Relaxed structures: HfZr

Hydrostatic pressure was applied to HfZr. The atoms and the lattice relaxed at each pressure.

HfZr (P-6m2), at 1.5 GPa, relaxed in PBE (Quantum ESPRESSO):
{"group": "P-6m2", "cell": {"a": 3.201, "c": 5.103}, "sites": [["Hf", "1d", "1/3", "2/3", 0.5], ["Zr", "1a", 0, 0, 0]]}

HfZr (P-6m2), at 3 GPa, relaxed in PBE (Quantum ESPRESSO):
{"group": "P-6m2", "cell": {"a": 3.185, "c": 5.083}, "sites": [["Hf", "1d", "1/3", "2/3", 0.5], ["Zr", "1a", 0, 0, 0]]}

HfZr (P-6m2), at 4.5 GPa, relaxed in PBE (Quantum ESPRESSO):
{"group": "P-6m2", "cell": {"a": 3.17, "c": 5.065}, "sites": [["Hf", "1d", "1/3", "2/3", 0.5], ["Zr", "1a", 0, 0, 0]]}
